BiMn2SbO6 (Cmcm)

The starting structure is that of Mg2BiAsO6 (Cmcm), with Mg replaced by Mn, and As replaced by Sb.

Method
VASP relaxed the atoms and the lattice in PBE+U, with PBE PAW potentials (O, Mn_pv, Sb, Bi), a 520 eV cutoff, Gaussian smearing of 0.05 eV, U = 3.9 eV on Mn d and 3×3×4 k-points along the computed cell's own vectors. r2SCAN was run once at that geometry, with no U, from the same starting spins. The spins are collinear and spin–orbit coupling is left out, so no moment has an orbital part. An atom's moment is the part within a sphere round it, so the atoms' moments needn't add up to the cell's. In a test, such moments on V to Ni lay typically 0.2 to 0.4 μB from measured ordered moments. In a test, a search of spin orders like the one below ended with antiparallel spins for three in four known antiferromagnets, and with parallel ones for seven in eight ferromagnets.

Computing times, on virtual CPUs of a shared server
Method | k-points | Work | Runs | Total CPU time
PBE+U (VASP) | 3×3×4 | 1 cell of 20 atoms, relaxed | 7 | 72 min
r2SCAN (VASP) | 3×3×4 | 1 cell of 20 atoms, fixed geometry | 1 | 24 min
A total includes any relaxation, mostly from another method's geometry, and further runs for band edges, spin states, other properties or references, whose cells and meshes can differ.

A machine-learned potential finds that the relaxed structure, once disturbed, distorts and gains about 14 meV per atom or more. The PBE+U formation energy is against the pure elements, each relaxed by the same method but with no U on Mn. It includes the fitted corrections of Wang et al. (2021) that the Materials Project uses: −0.687 eV for each O and −1.668 eV for each Mn. In a test on known compounds, such values lay typically 0.05 eV per atom from measured enthalpies, and over 0.18 in one case of ten. It doesn't show whether the crystal is stable against other compounds.

Structure
The crystal is orthorhombic (Cmcm). Its 20-atom cell in extended XYZ format, in Å:
20
Lattice="4.1835 -6.721 0 4.1835 6.721 0 0 0 5.7075" pbc="T T T"
O 4.184 -5.214 0.067
O 5.756 2.972 1.427
O 2.822 0 0
O 2.611 2.972 1.427
O 4.184 5.214 2.921
O 5.545 0 0
O 2.822 0 2.854
O 5.756 -2.972 4.281
O 5.545 0 2.854
O 4.184 -5.214 2.787
O 4.184 5.214 5.64
O 2.611 -2.972 4.281
Mn 6.747 1.189 1.427
Mn 6.747 -1.189 4.281
Mn 1.62 1.189 1.427
Mn 1.62 -1.189 4.281
Sb 4.184 4.013 1.427
Sb 4.184 -4.013 4.281
Bi 4.184 -1.093 1.427
Bi 4.184 1.093 4.281

Spin moments in μB, in the same order of atoms:
PBE+U: 0.00 0.00 0.00 0.00 0.00 0.00 0.00 0.00 0.00 0.00 0.00 0.00 4.58 −4.58 −4.58 4.58 0.00 0.00 0.00 0.00
r2SCAN: 0.00 0.01 0.00 −0.01 0.00 0.00 0.00 −0.01 0.00 0.00 0.00 0.01 4.48 −4.48 −4.48 4.48 0.00 0.00 0.00 0.00

Results
Property | Method and value
Net spin moment of the 20-atom cell | PBE+U gives 0.00 μB, r2SCAN gives 0.00 μB
Formation energy | PBE+U gives −1.803 eV/atom
Volume | PBE+U gives 16.05 Å³ per atom

In PBE+U the state given has antiparallel spins that cancel, and a gap at the computed k-points. Its spins started with sizes of 5 μB on Mn. The crystal was first relaxed from a start with parallel spins, and two other patterns of signs were then tried at that geometry. The lower lay 18 meV per atom of Mn below the first state, so it was relaxed in its turn and is the one given. The first had parallel spins, with a net moment of 20.00 μB for this cell. An order that wasn't tried may lie lower. The relaxation kept the symmetry of the atoms and their starting spins. Any distortions of under 0.02 Å were then averaged out.